Relaxed structures: CdHgZn2S4

Biaxial strain was applied to CdHgZn2S4 in the (100) plane. Positive strain is tensile. Indices refer to the conventional cell of the ordered crystal (Cm). On the hexagonal axes of the simpler crystal in which Cd and Hg aren't told apart, (100) is of the type {0001}. The atoms and the rest of the lattice relaxed, so that the only stress is the imposed one.

CdHgZn2S4 (Cm), -1% biaxial strain in the (100) plane, relaxed in PBEsol (VASP):
{"group": "Cm", "cell": {"a": 13.376, "b": 3.91, "c": 6.762, "beta": 99.74}, "sites": [["Cd", "2a", 0.4962, 0.5, 0.9991], ["Hg", "2a", 0.4927, 0, 0.4978], ["S", "2a", 0.0753, 0.5, 0.1904], ["S", "2a", 0.076, 0, 0.6934], ["S", "2a", 0.3032, 0, 0.4342], ["S", "2a", 0.3059, 0.5, 0.9351], ["Zn", "2a", 0.2501, 0.5, 0.2486], ["Zn", "2a", 0.2507, 0, 0.7514]]}

CdHgZn2S4 (Cm), -2% biaxial strain in the (100) plane, relaxed in PBEsol (VASP):
{"group": "Cm", "cell": {"a": 13.474, "b": 3.871, "c": 6.694, "beta": 99.57}, "sites": [["Cd", "2a", 0.4954, 0.5, 0.9987], ["Hg", "2a", 0.491, 0, 0.4975], ["S", "2a", 0.0763, 0.5, 0.1912], ["S", "2a", 0.0771, 0, 0.6935], ["S", "2a", 0.3038, 0, 0.4344], ["S", "2a", 0.3069, 0.5, 0.9353], ["Zn", "2a", 0.2494, 0.5, 0.2481], ["Zn", "2a", 0.2501, 0, 0.7514]]}

CdHgZn2S4 (Cm), -3% biaxial strain in the (100) plane, relaxed in PBEsol (VASP):
{"group": "Cm", "cell": {"a": 13.573, "b": 3.831, "c": 6.626, "beta": 99.42}, "sites": [["Cd", "2a", 0.4946, 0.5, 0.9982], ["Hg", "2a", 0.4894, 0, 0.497], ["S", "2a", 0.0774, 0.5, 0.1919], ["S", "2a", 0.0781, 0, 0.6934], ["S", "2a", 0.3045, 0, 0.4347], ["S", "2a", 0.3079, 0.5, 0.9357], ["Zn", "2a", 0.2487, 0.5, 0.2476], ["Zn", "2a", 0.2494, 0, 0.7515]]}

CdHgZn2S4 (Cm), -3% biaxial strain in the (100) plane, other dimensions held, relaxed in PBEsol (VASP):
{"group": "Cm", "cell": {"a": 13.268, "b": 3.831, "c": 6.626, "beta": 99.62}, "sites": [["Cd", "2a", 0.4952, 0.5, 0.9987], ["Hg", "2a", 0.4906, 0, 0.4976], ["S", "2a", 0.0765, 0.5, 0.1915], ["S", "2a", 0.0774, 0, 0.6936], ["S", "2a", 0.303, 0, 0.434], ["S", "2a", 0.3065, 0.5, 0.935], ["Zn", "2a", 0.25, 0.5, 0.248], ["Zn", "2a", 0.2508, 0, 0.7516]]}
